Hexagonal KCdCO3H from first principles

This crystal was derived from KCdCO3F (P-6m2) by replacing F by H.

Method
VASP relaxed the cell in r2SCAN, with PBE PAW potentials (H, C, O, K_sv, Cd), a 520 eV cutoff, Gaussian smearing of 0.02 eV. A copy was also relaxed with PBEsol (GPAW) and the machine-learned potential SevenNet-l3i5+D3(BJ).

Computing times, on virtual CPUs of a shared Intel Xeon server
Method | k-points | One run
r2SCAN (VASP) | 6×6×6 | not given
r2SCAN (GPAW) | 6×6×6 | 2.5 min on 2 CPUs
PBEsol (GPAW) | 6×6×6 | 62 s on 2 CPUs
SCAN (VASP) | 6×6×6 | not given
SevenNet-l3i5+D3(BJ) | n/a | under 1 s on 1 CPU
One run is the wall time to compute the 7-atom cell from scratch, at fixed geometry with those k-points, plus any analysis of its bands, orbitals and charges, which differs between methods.

A machine-learned potential finds that this structure, once disturbed, distorts and gains at least 27 meV per atom. The formation energy's elemental references include diamond-cubic C.

Structure
The crystal is hexagonal (P-6m2). Its primitive cell in POSCAR format:
KCdCO3H
1.0
5.2926 0 0
-2.6463 4.5835 0
0 0 3.8572
C O H K Cd
1 3 1 1 1
Direct
0.3333 0.6667 0.5
0.1927 0.3853 0.5
0.1927 0.8073 0.5
0.6147 0.8073 0.5
0.6667 0.3333 0
0 0 0
0.6667 0.3333 0.5

K has 6 O at 2.62 Å; C has 3 O at 1.29 Å.

Stability
At 0 K, SevenNet-l3i5+D3(BJ) finds it unstable, with imaginary vibration at the zone centre (down to 162i cm⁻¹).

Properties
Property | Method and value
Band gap (eV) | r2SCAN gives 1.97, PBEsol gives 1.31
Formation energy (eV/atom) | r2SCAN gives −1.331, PBEsol gives −1.236, SevenNet-l3i5+D3(BJ) gives −1.223
Volume per atom (Å³) | r2SCAN gives 13.37, PBEsol gives 13.15, SevenNet-l3i5+D3(BJ) gives 13.65
Bulk modulus (GPa) | SevenNet-l3i5+D3(BJ) gives 55
Harmonic-mean electron mass (m_e) | r2SCAN gives 0.368, PBEsol gives 0.338

In r2SCAN the gap is direct; the valence edge is mainly O p; the conduction edge is mainly Cd s.